Relaxed structures: GeSi3O8

The amount of N in GeSi3O8 was varied, by putting it in place of one O atom (site 3 of 3) in cells of 24 and 12 atoms. In each cell the atoms and the lattice relaxed.

N substituting for O (site 3 of 3) in GeSi3O8 (Cmmm), 6.25% N, spin-polarized, relaxed in PBE (GPAW):
{"group": "Imm2", "cell": {"a": 6.081, "b": 11.077, "c": 6.127}, "sites": [["Ge", "4d", 0, 0.2497, 0.5011], ["N", "2a", 0, 0, 0.8034], ["O", "2a", 0, 0, 0.1973], ["O", "2b", 0, 0.5, 0.1925], ["O", "2b", 0, 0.5, 0.8068], ["O", "4d", 0, 0.2503, 0.1854], ["O", "4d", 0, 0.2515, 0.8153], ["O", "8e", 0.1973, 0.3813, 0.4999], ["O", "8e", 0.1986, 0.12, 0.4986], ["Si", "2a", 0, 0, 0.4982], ["Si", "2b", 0, 0.5, 0.5013], ["Si", "4d", 0, 0.124, 0.002], ["Si", "4d", 0, 0.3772, 0.9994]]}

N substituting for O (site 3 of 3) in GeSi3O8 (Cmmm), 12.5% N, spin-polarized, relaxed in PBE (GPAW):
12
Lattice="-3.0696 3.0454 0 3.0696 3.0454 0 0 0 -5.5595" pbc="T T T"
Si 3.062 3.045 -4.159
O 0.009 1.837 -4.109
O 0.009 4.254 -4.109
N -1.864 3.045 -2.78
Si 0.007 3.045 -2.78
O 1.86 3.045 -2.78
O 0.009 1.837 -1.45
O 0.009 4.254 -1.45
Si 3.062 3.045 -1.401
O -1.938 3.045 0
Ge -0.013 3.045 0
O 1.928 3.045 0
